Orthorhombic Gd3Ru8B2C4 from first principles

The starting structure is that of Sr3Rh8B6 (Fmmm), with Sr replaced by Gd, the B on one of its sites replaced by C, and Rh replaced by Ru.

Method
VASP relaxed the atoms and the lattice in PBE+U, with PBE PAW potentials (B, C, Ru_pv, Gd), a 520 eV cutoff, Gaussian smearing of 0.1 eV, U = 6 eV on Gd f and 6×6×6 k-points along the computed cell's own vectors. The spins are collinear and spin–orbit coupling is left out, so no moment has an orbital part. An atom's moment is the part within a sphere round it, so the atoms' moments needn't add up to the cell's. In a test, a search of spin orders like the one below ended with antiparallel spins for three in four known antiferromagnets, and with parallel ones for seven in eight ferromagnets.

Computing times, on virtual CPUs of a shared Intel Xeon server
Method | k-points | Work | Runs | Total CPU time
PBE+U (VASP) | 6×6×6 | 1 cell of 17 atoms, relaxed | 5 | 14 h
A total includes any relaxation, mostly from another method's geometry, and further runs for band edges, spin states, other properties or references, whose cells and meshes can differ.

The PBE+U formation energy is against the pure elements, each relaxed by the same method, and has no fitted corrections. In a test on known compounds, such values lay typically 0.05 eV per atom from measured enthalpies, and over 0.18 in one case of ten. It doesn't show whether the crystal is stable against other compounds.

Structure
The crystal is orthorhombic (Fmmm). Its 17-atom cell in POSCAR format:
Gd3Ru8B2C4
1.0
5.4743 0 0
-2.7371 -4.8689 0
-2.7371 0 -8.4935
B C Ru Gd
2 4 8 3
Direct
0.1658 0.3316 0
0.8342 0.6684 0
0.9917 0.3278 0.6557
0.0083 0.6722 0.3443
0.6639 0.6722 0.6557
0.3361 0.3278 0.3443
0.4122 0.5 0.8244
0.9039 0 0.8077
0.9122 0.5 0.8244
0.75 0.5 0.5
0.0878 0.5 0.1756
0.5878 0.5 0.1756
0.25 0.5 0.5
0.0961 0 0.1923
0.3147 0 0.6294
0.5 0 0
0.6853 0 0.3706

Spin moments in μB, in the same order of atoms:
PBE+U: −0.01 −0.01 −0.01 −0.01 −0.01 −0.01 −0.08 −0.07 −0.08 −0.02 −0.08 −0.08 −0.02 −0.07 6.93 6.92 6.93

Results
Net spin moment of the 17-atom cell: PBE+U gives 21.22 μB
Formation energy: PBE+U gives −0.195 eV/atom
Volume: PBE+U gives 13.32 Å³ per atom

In PBE+U the state given has parallel spins, and no gap or one of under 0.1 eV. Its spins started with sizes of 7 μB on Gd. The crystal was first relaxed from a start with parallel spins, and two other patterns of signs were then tried at that geometry. The first state is the one given. The nearest other had antiparallel spins that don't cancel, with a net moment of 7.04 μB for this cell, and lay 8 meV per atom of Gd above it. So small a difference leaves the true order open. The relaxation kept the symmetry of the atoms and their starting spins. Any distortions of under 0.02 Å were then averaged out.